Relaxed structures: Ba2ZrSnO6

Superlattices of Ba2ZrSnO6 and Sr2ZrSnO6 were built with (100) interfaces. Each has n planes of Ba and then n of Sr, and n was varied. Indices refer to the conventional cell of the ordered crystal (P4/mmm). On the cubic axes of the simpler crystal in which Zr and Sn aren't told apart, (100) is of the type {110}. Each stands free: its atoms and lattice relaxed, so the two kinds of layer share one in-plane lattice. The two pure crystals are given unstrained, in the same structure.

BaSrZrSnO6 (Pmmm), 1 + 1 superlattice, unstable to distortion according to a learned potential, relaxed in PBE (VASP):
{"group": "Pmmm", "cell": {"a": 4.194, "b": 5.886, "c": 5.9}, "sites": [["Ba", "1b", 0.5, 0, 0], ["O", "1d", 0.5, 0, 0.5], ["O", "1f", 0.5, 0.5, 0], ["O", "4u", 0, 0.2544, 0.2525], ["Sn", "1e", 0, 0.5, 0], ["Sr", "1h", 0.5, 0.5, 0.5], ["Zr", "1c", 0, 0, 0.5]]}

BaSrZrSnO6 (Pmm2), 2 + 2 superlattice, unstable to distortion according to a learned potential, relaxed in PBE (VASP):
{"group": "Pmm2", "cell": {"a": 4.197, "b": 5.897, "c": 11.77}, "sites": [["Ba", "1c", 0.5, 0, 0.2304], ["Ba", "1d", 0.5, 0.5, 0.4834], ["O", "1c", 0.5, 0, 0.4869], ["O", "1c", 0.5, 0, 0.9759], ["O", "1d", 0.5, 0.5, 0.2258], ["O", "1d", 0.5, 0.5, 0.7385], ["O", "2g", 0, 0.2486, 0.6105], ["O", "2g", 0, 0.2505, 0.856], ["O", "2g", 0, 0.251, 0.3568], ["O", "2g", 0, 0.2537, 0.1042], ["Sn", "1b", 0, 0.5, 0.2301], ["Sn", "1b", 0, 0.5, 0.7338], ["Sr", "1c", 0.5, 0, 0.7355], ["Sr", "1d", 0.5, 0.5, 0.9804], ["Zr", "1a", 0, 0, 0.4847], ["Zr", "1a", 0, 0, 0.9797]]}
